ReSeO6 (P4mm)

ReSeO6 was derived from WMoO6 (P4mm; itself made from WO3 by substitution) by replacing W by Re, then replacing Mo by Se.

How was it computed?
We optimised the atoms and lattice with plane-wave PBEsol in VASP, keeping the symmetry. We then ran LAK (VASP) on the result. For comparison we relaxed it with the machine-learned potential MACE-MPA-0.

Computing times, on virtual CPUs of a shared server
Method | k-points | One run
PBEsol (VASP) | 7×7×9 | 1.9 min on 1 CPU
LAK (VASP) | 7×7×9 | 6.2 min on 1 CPU
MACE-MPA-0 | n/a | under 1 s on 1 CPU
One run is the wall time to compute the 8-atom cell from scratch, at fixed geometry with those k-points, plus any analysis of its bands, orbitals and charges, which differs between methods.

A machine-learned potential finds that this structure, once disturbed, distorts and gains at least 192 meV per atom. The density of states is a broadened average over interpolated bands, and can be 20% or more from the value at the Fermi level itself. The orbitals' densities at the program's own Fermi level add up to more than the PBEsol density of states. Two such values in three are over 10% too low, and some by half.

Where are the atoms?
The crystal is tetragonal (P4mm). Its primitive cell in extended XYZ format, in Å:
8
Lattice="5.2662 0 0 0 0 -5.2662 0 3.8954 0" pbc="T T T"
O 2.633 1.911 -2.633
O 0 1.895 0
O 1.338 0.023 -3.928
O 1.338 0.023 -1.338
O 3.928 0.023 -1.338
O 3.928 0.023 -3.928
Se 0 0.23 0
Re 2.633 3.661 -2.633

What is known of its stability?
At 0 K, MACE-MPA-0 finds it unstable, with imaginary vibration at the zone centre (down to 167i cm⁻¹).

What does the calculation predict?
Formation energy (eV/atom): PBEsol gives −0.899
Volume per atom (Å³): PBEsol gives 13.50, MACE-MPA-0 gives 16.35
Density of states at E_F (states/eV per atom): PBEsol gives 0.20, LAK gives 0.13

It has no band gap in PBEsol, and the states at the Fermi level are mainly O p. Local-orbital vdW-DF-C09 in the program SIESTA disagrees on the density of states at E_F, giving 0.53 states/eV per atom.